Relaxed structures: Be2SnGeP4

In Be2SnGeP4, a fraction x of the Be atoms was replaced by Zn. Every composition used one cell of 8 atoms with 2 of these sites, and the atoms and the lattice relaxed.

Be2SnGeP4 (I-4), relaxed in r2SCAN (GPAW):
{"group": "I-4", "cell": {"a": 5.302, "c": 10.657}, "sites": [["Be", "2a", 0, 0, 0], ["Be", "2d", 0, 0.5, 0.75], ["Ge", "2c", 0, 0.5, 0.25], ["P", "8g", 0.2127, 0.2355, 0.87], ["Sn", "2b", 0, 0, 0.5]]}

Be2SnGeP4 (I-4), relaxed in HSE12s (VASP):
{"group": "I-4", "cell": {"a": 5.272, "c": 10.601}, "sites": [["Be", "2a", 0, 0, 0], ["Be", "2d", 0, 0.5, 0.75], ["Ge", "2c", 0, 0.5, 0.25], ["P", "8g", 0.2125, 0.2353, 0.8699], ["Sn", "2b", 0, 0, 0.5]]}

BeZnSnGeP4 (I-4), relaxed in PBEsol (GPAW):
{"group": "I-4", "cell": {"a": 5.385, "c": 10.899}, "sites": [["Be", "2d", 0, 0.5, 0.75], ["Ge", "2c", 0, 0.5, 0.25], ["P", "8g", 0.224, 0.2494, 0.8644], ["Sn", "2b", 0, 0, 0.5], ["Zn", "2a", 0, 0, 0]]}

BeZnSnGeP4 (I-4), relaxed in r2SCAN (GPAW):
{"group": "I-4", "cell": {"a": 5.406, "c": 10.928}, "sites": [["Be", "2d", 0, 0.5, 0.75], ["Ge", "2c", 0, 0.5, 0.25], ["P", "8g", 0.2269, 0.2484, 0.8648], ["Sn", "2b", 0, 0, 0.5], ["Zn", "2a", 0, 0, 0]]}

BeZnSnGeP4 (I-4), relaxed in HSE06 (VASP):
{"group": "I-4", "cell": {"a": 5.4, "c": 10.945}, "sites": [["Be", "2d", 0, 0.5, 0.75], ["Ge", "2c", 0, 0.5, 0.25], ["P", "8g", 0.2286, 0.2504, 0.8638], ["Sn", "2b", 0, 0, 0.5], ["Zn", "2a", 0, 0, 0]]}

BeZnSnGeP4 (I-4), relaxed in HSE12s (VASP):
{"group": "I-4", "cell": {"a": 5.396, "c": 10.939}, "sites": [["Be", "2d", 0, 0.5, 0.75], ["Ge", "2c", 0, 0.5, 0.25], ["P", "8g", 0.2297, 0.2507, 0.8637], ["Sn", "2b", 0, 0, 0.5], ["Zn", "2a", 0, 0, 0]]}

Zn2SnGeP4 (I-4), relaxed in PBEsol (GPAW):
{"group": "I-4", "cell": {"a": 5.526, "c": 11.013}, "sites": [["Ge", "2c", 0, 0.5, 0.25], ["P", "8g", 0.2357, 0.7612, 0.1304], ["Sn", "2b", 0, 0, 0.5], ["Zn", "2a", 0, 0, 0], ["Zn", "2d", 0, 0.5, 0.75]]}

Zn2SnGeP4 (I-4), relaxed in HSE12s (VASP):
{"group": "I-4", "cell": {"a": 5.569, "c": 11.043}, "sites": [["Ge", "2c", 0, 0.5, 0.25], ["P", "8g", 0.2352, 0.7529, 0.1305], ["Sn", "2b", 0, 0, 0.5], ["Zn", "2a", 0, 0, 0], ["Zn", "2d", 0, 0.5, 0.75]]}
